LiYV3O8 (P3m1)

The starting structure is that of LiYMo3O8 (P3m1), with Mo replaced by V.

VASP relaxed the atoms and the lattice in PBE+U, with PBE PAW potentials (Li_sv, O, V_pv, Y_sv), a 520 eV cutoff, Gaussian smearing of 0.05 eV, U = 3.25 eV on V d and 5×5×5 k-points along the computed cell's own vectors. r2SCAN was run once at that geometry, with no U, from the same starting spins. The spins are collinear and spin–orbit coupling is left out, so no moment has an orbital part. An atom's moment is the part within a sphere round it, so the atoms' moments needn't add up to the cell's. In a test, such moments on V to Ni lay typically 0.2 to 0.4 μB from measured ordered moments. In a test, a search of spin orders like the one below ended with antiparallel spins for three in four known antiferromagnets, and with parallel ones for seven in eight ferromagnets.

Computing times, on virtual CPUs of a shared server
Method | k-points | Work | Runs | Total CPU time
PBE+U (VASP) | 5×5×5 | 1 cell of 13 atoms, relaxed | 6 | 3.1 h
r2SCAN (VASP) | 5×5×5 | 1 cell of 13 atoms, fixed geometry | 1 | 13 min
A total includes any relaxation, mostly from another method's geometry, and further runs for band edges, spin states, other properties or references, whose cells and meshes can differ.

A machine-learned potential finds that the relaxed structure, once disturbed, distorts and gains about 13 meV per atom or more. The PBE+U formation energy is against the pure elements, each relaxed by the same method but with no U on V. It includes the fitted corrections of Wang et al. (2021) that the Materials Project uses: −0.687 eV for each O and −1.700 eV for each V. In a test on known compounds, such values lay typically 0.05 eV per atom from measured enthalpies, and over 0.18 in one case of ten. It doesn't show whether the crystal is stable against other compounds.

Net spin moment of the 13-atom cell: PBE+U gives 3.00 μB, r2SCAN gives 3.01 μB
Formation energy: PBE+U gives −2.768 eV/atom
Volume: PBE+U gives 11.51 Å³ per atom

In PBE+U the state given has parallel spins, and a gap at the computed k-points. Its spins started with sizes of 3 μB on V. The crystal was first relaxed from a start with parallel spins, and two other patterns of signs were then tried at that geometry. The first state is the one given. The nearest other had antiparallel spins that cancel, and lay within 1 meV per atom of V of it, above or below. So small a difference leaves the true order open. The relaxation kept the symmetry of the atoms and their starting spins. Any distortions of under 0.02 Å were then averaged out.

The crystal is trigonal, P3m1 (No. 156), with a = 5.894 Å, c = 4.974 Å. These and the sites are of the conventional cell, and the computed one has 13 atoms.

Element | Site | Position | Spin moment in PBE+U (μB) | Spin moment in r2SCAN (μB)
Li | 1a | 0, 0, 0.6828 | 0.00 | 0.00
O | 1a | 0, 0, 0.0461 | 0.00 | 0.00
O | 3d | 0.0127, 0.5063, 0.0501 | −0.04 | −0.05
O | 1b | 1/3, 2/3, 0.4622 | 0.00 | 0.00
O | 3d | 0.3101, 0.1551, 0.4715 | −0.02 | −0.02
V | 3d | 0.1702, 0.3404, 0.2497 | 1.03 | 1.01
Y | 1c | 2/3, 1/3, 0.7468 | 0.02 | 0.03